Crystal record: BaPd2Ge (P63/mmc)

The starting structure is a calculated one from the Alexandria database (agm002215016).

Structure relaxed by r2SCAN in our DFT code. Relaxed separately: PBEsol (our DFT code) and the machine-learned potential PET-OMat-S.

Computing times, on virtual CPUs of a shared AMD EPYC server
Method | k-points | One run
r2SCAN (our DFT code) | 9×9×3 | 60 s on 1 CPU
r2SCAN (VASP) | 9×9×3 | not given
PBEsol (our DFT code) | 9×9×3 | 29 s on 1 CPU
r2SCAN+D3(BJ)+SOC (our DFT code) | 9×9×3 | 52 s on 2 CPUs
HSE06 (our DFT code) | 9×9×3 | 44 s on 8 CPUs
PET-OMat-S | n/a | under 1 s on 1 CPU
One run is the wall time to compute the 8-atom cell from scratch, at fixed geometry with those k-points, plus any analysis of its bands, orbitals and charges, which differs between methods.

The density of states is a broadened average over interpolated bands, and can be 20% or more from the value at the Fermi level itself.

The crystal is hexagonal (P63/mmc). Its primitive cell in fractional coordinates:
a, b, c = 4.396, 4.396, 11.262 Å; α, β, γ = 90°, 90°, 120°
Ge 0 0 0
Ge 0 0 0.5
Pd 0.3333 0.6667 0.5442
Pd 0.6667 0.3333 0.4558
Pd 0.6667 0.3333 0.0442
Pd 0.3333 0.6667 0.9558
Ba 0.3333 0.6667 0.25
Ba 0.6667 0.3333 0.75

Formation energy (eV/atom): r2SCAN gives −0.682, PBEsol gives −0.651, PET-OMat-S gives −0.649
Volume per atom (Å³): r2SCAN gives 23.56, PBEsol gives 22.83, PET-OMat-S gives 24.21
Bulk modulus (GPa): PBEsol gives 68, PET-OMat-S gives 55
Density of states at E_F (states/eV per atom): r2SCAN gives 0.60, PBEsol gives 0.62
Shear modulus (GPa): PBEsol gives 24, PET-OMat-S gives 16
Debye temperature from elasticity (K): PBEsol gives 208, PET-OMat-S gives 173
Highest phonon at Γ (cm⁻¹): PBEsol gives 207, PET-OMat-S gives 175

It has no band gap in r2SCAN. It has none in HSE06 either.

At 0 K, PBEsol finds no imaginary vibration at the zone centre.